Relaxed structures: AgCuAl2

The outermost plane of Ag on both faces of a (110) film of AgCuAl2 was replaced by Ni, Pd or Au. The film has 16 atoms in its cell. They relaxed, at the in-plane lattice that an earlier step gave it.

A (110) film of AgCuAl2, about 8 Å thick, relaxed in LDA (GPAW):
16
Lattice="7.5301 0 0 0 3.9176 0 0 0 18.9696" pbc="T T F"
Al 1.903 0 6.387
Al 4.014 1.959 6.477
Ag 7.386 1.959 6.557
Cu 5.551 0 6.824
Al 1.877 1.959 8.43
Al 3.846 0 8.523
Ag 7.526 0 8.516
Cu 5.547 1.959 8.569
Cu 5.547 0 10.401
Al 3.846 1.959 10.446
Al 1.877 0 10.54
Ag 7.526 1.959 10.453
Cu 5.551 1.959 12.146
Ag 7.386 0 12.412
Al 4.014 0 12.493
Al 1.903 1.959 12.582

A (110) film of AgCuAl2, about 8 Å thick, relaxed in PBE (SIESTA):
16
Lattice="7.5301 0 0 0 3.9176 0 0 0 18.9696" pbc="T T F"
Al 1.968 0 6.255
Al 3.945 1.959 6.332
Ag 7.41 1.959 6.318
Cu 5.516 0 6.661
Ag 7.519 0 8.446
Al 1.905 1.959 8.396
Al 3.836 0 8.494
Cu 5.551 1.959 8.504
Cu 5.551 0 10.466
Al 3.836 1.959 10.476
Ag 7.519 1.959 10.524
Al 1.905 0 10.574
Cu 5.516 1.959 12.309
Al 3.945 0 12.638
Ag 7.41 0 12.652
Al 1.968 1.959 12.715

A (110) film of AgCuAl2, about 8 Å thick, with Ni for the outermost Ag, relaxed in LDA (GPAW):
16
Lattice="7.5301 0 0 0 3.9176 0 0 0 19.1934" pbc="T T F"
Al 0.166 0 6.002
Al 4.638 1.959 6.83
Ni 7.244 1.959 7.032
Al 2.043 1.959 7.393
Cu 5.827 0 7.58
Al 3.627 0 8.628
Ag 0.759 0 8.662
Cu 5.815 1.959 9.003
Cu 5.815 0 10.19
Ag 0.759 1.959 10.532
Al 3.627 1.959 10.566
Cu 5.827 1.959 11.613
Al 2.043 0 11.8
Ni 7.244 0 12.161
Al 4.638 0 12.363
Al 0.166 1.959 13.192

A (110) film of AgCuAl2, about 8 Å thick, with Ni for the outermost Ag, relaxed in PBE (SIESTA):
16
Lattice="7.5301 0 0 0 3.9176 0 0 0 19.1934" pbc="T T F"
Al 0.198 0 5.728
Al 4.613 1.959 6.642
Ni 7.234 1.959 6.828
Al 2.054 1.959 7.224
Cu 5.833 0 7.455
Ag 0.747 0 8.593
Al 3.624 0 8.6
Cu 5.818 1.959 8.94
Cu 5.818 0 10.253
Ag 0.747 1.959 10.6
Al 3.624 1.959 10.594
Cu 5.833 1.959 11.738
Al 2.054 0 11.97
Ni 7.234 0 12.366
Al 4.613 0 12.551
Al 0.198 1.959 13.465

A (110) film of AgCuAl2, about 8 Å thick, with Pd for the outermost Ag, relaxed in LDA (GPAW):
16
Lattice="7.5301 0 0 0 3.9176 0 0 0 19.1934" pbc="T T F"
Al 1.732 0 6.499
Al 3.954 1.959 6.574
Pd 0.094 1.959 6.819
Cu 5.624 0 6.903
Al 1.878 1.959 8.549
Al 3.852 0 8.599
Cu 5.522 1.959 8.605
Ag 7.464 0 8.682
Ag 7.464 1.959 10.512
Al 1.878 0 10.644
Cu 5.522 0 10.588
Al 3.852 1.959 10.595
Cu 5.624 1.959 12.291
Pd 0.094 0 12.374
Al 3.954 0 12.619
Al 1.732 1.959 12.695

A (110) film of AgCuAl2, about 8 Å thick, with Pd for the outermost Ag, relaxed in PBE (SIESTA):
16
Lattice="7.5301 0 0 0 3.9176 0 0 0 19.1934" pbc="T T F"
Al 1.822 0 6.379
Al 3.898 1.959 6.466
Pd 0.123 1.959 6.628
Cu 5.598 0 6.74
Al 1.873 1.959 8.514
Al 3.83 0 8.578
Ag 7.46 0 8.613
Cu 5.517 1.959 8.571
Cu 5.517 0 10.622
Al 3.83 1.959 10.616
Ag 7.46 1.959 10.58
Al 1.873 0 10.679
Cu 5.598 1.959 12.453
Pd 0.123 0 12.566
Al 3.898 0 12.728
Al 1.822 1.959 12.814

A (110) film of AgCuAl2, about 8 Å thick, with Au for the outermost Ag, relaxed in LDA (GPAW):
16
Lattice="7.5301 0 0 0 3.9176 0 0 0 19.1934" pbc="T T F"
Al 1.755 0 6.415
Al 3.972 1.959 6.574
Au 7.525 1.959 6.667
Cu 5.607 0 6.879
Al 1.895 1.959 8.533
Al 3.865 0 8.601
Cu 5.54 1.959 8.62
Ag 7.492 0 8.676
Ag 7.492 1.959 10.517
Cu 5.54 0 10.573
Al 3.865 1.959 10.592
Al 1.895 0 10.66
Cu 5.607 1.959 12.314
Au 7.525 0 12.526
Al 3.972 0 12.62
Al 1.755 1.959 12.778

A (110) film of AgCuAl2, about 8 Å thick, with Au for the outermost Ag, relaxed in PBE (SIESTA):
16
Lattice="7.5301 0 0 0 3.9176 0 0 0 19.1934" pbc="T T F"
Al 1.811 0 6.31
Al 3.923 1.959 6.469
Au 7.527 1.959 6.465
Cu 5.584 0 6.709
Al 1.904 1.959 8.505
Al 3.865 0 8.576
Ag 7.489 0 8.609
Cu 5.548 1.959 8.573
Cu 5.548 0 10.62
Al 3.865 1.959 10.617
Ag 7.489 1.959 10.584
Al 1.904 0 10.688
Cu 5.584 1.959 12.485
Al 3.923 0 12.724
Au 7.527 0 12.728
Al 1.811 1.959 12.883
